Relaxed structures: ZrAu2

Films of ZrAu2 with (110) faces were cut to different thicknesses. Each has the bulk's composition, and bare surfaces. The in-plane lattice was held at the bulk's, and all atoms relaxed.

The (110) surface of ZrAu2 (I4/mmm), 5.0 Å film, relaxed in r2SCAN (VASP):
6
Lattice="5.0597 0 0 -2.5298 4.3953 0 0 0 15.5085" pbc="T T F"
Au 0 1.459 6.449
Au 2.53 2.937 6.449
Zr 2.53 0 6.604
Zr 0 0 8.904
Au 2.53 1.459 9.06
Au 0 2.937 9.06

The (110) surface of ZrAu2 (I4/mmm), 5.0 Å film, relaxed in PBEsol (GPAW):
6
Lattice="5.0182 0 0 -2.5091 4.3715 0 0 0 15.5085" pbc="T T F"
Au 0 1.448 6.469
Au 2.509 2.924 6.469
Zr 2.509 0 6.602
Zr 0 0 8.907
Au 2.509 1.448 9.039
Au 0 2.924 9.039

The (110) surface of ZrAu2 (I4/mmm), 7.5 Å film, relaxed in r2SCAN (VASP):
9
Lattice="5.0597 0 0 -2.5298 4.3953 0 0 0 18.017" pbc="T T F"
Zr 2.53 0 6.505
Au 0 1.454 6.488
Au 2.53 2.941 6.488
Zr 0 0 9.009
Au 2.53 1.439 9.009
Au 0 2.957 9.009
Zr 2.53 0 11.512
Au 0 1.454 11.529
Au 2.53 2.941 11.529

The (110) surface of ZrAu2 (I4/mmm), 7.5 Å film, relaxed in PBEsol (GPAW):
9
Lattice="5.0182 0 0 -2.5091 4.3715 0 0 0 18.017" pbc="T T F"
Zr 2.509 0 6.519
Au 0 1.445 6.513
Au 2.509 2.926 6.513
Zr 0 0 9.009
Au 2.509 1.432 9.009
Au 0 2.939 9.009
Zr 2.509 0 11.498
Au 0 1.445 11.504
Au 2.509 2.926 11.504

The (110) surface of ZrAu2 (I4/mmm), 10.0 Å film, relaxed in r2SCAN (VASP):
12
Lattice="5.0597 0 0 -2.5298 4.3953 0 0 0 20.5255" pbc="T T F"
Zr 2.53 0 6.487
Au 0 1.463 6.463
Au 2.53 2.932 6.463
Zr 0 0 8.926
Au 2.53 1.449 9.026
Au 0 2.946 9.026
Au 0 1.449 11.499
Au 2.53 2.946 11.499
Zr 2.53 0 11.599
Zr 0 0 14.038
Au 2.53 1.463 14.062
Au 0 2.932 14.062

The (110) surface of ZrAu2 (I4/mmm), 10.0 Å film, relaxed in PBEsol (GPAW):
12
Lattice="5.0182 0 0 -2.5091 4.3715 0 0 0 20.5255" pbc="T T F"
Zr 2.509 0 6.513
Au 0 1.453 6.503
Au 2.509 2.918 6.503
Zr 0 0 8.947
Au 2.509 1.444 9.033
Au 0 2.928 9.033
Au 0 1.444 11.493
Au 2.509 2.928 11.493
Zr 2.509 0 11.578
Zr 0 0 14.013
Au 2.509 1.453 14.023
Au 0 2.918 14.023

The (110) surface of ZrAu2 (I4/mmm), 12.5 Å film, relaxed in r2SCAN (VASP):
15
Lattice="5.0597 0 0 -2.5298 4.3953 0 0 0 23.034" pbc="T T F"
Zr 2.53 0 6.47
Au 0 1.46 6.456
Au 2.53 2.936 6.456
Zr 0 0 8.929
Au 2.53 1.457 9.01
Au 0 2.939 9.01
Zr 2.53 0 11.517
Au 0 1.463 11.517
Au 2.53 2.932 11.517
Au 2.53 1.457 14.024
Au 0 2.939 14.024
Zr 0 0 14.105
Zr 2.53 0 16.564
Au 0 1.46 16.578
Au 2.53 2.936 16.578

The (110) surface of ZrAu2 (I4/mmm), 12.5 Å film, relaxed in PBEsol (GPAW):
15
Lattice="5.0182 0 0 -2.5091 4.3715 0 0 0 23.034" pbc="T T F"
Zr 2.509 0 6.503
Au 0 1.45 6.502
Au 2.509 2.921 6.502
Zr 0 0 8.955
Au 2.509 1.449 9.025
Au 0 2.922 9.025
Zr 2.509 0 11.517
Au 0 1.459 11.517
Au 2.509 2.913 11.517
Au 2.509 1.449 14.009
Au 0 2.922 14.009
Zr 0 0 14.079
Zr 2.509 0 16.531
Au 0 1.45 16.532
Au 2.509 2.921 16.532
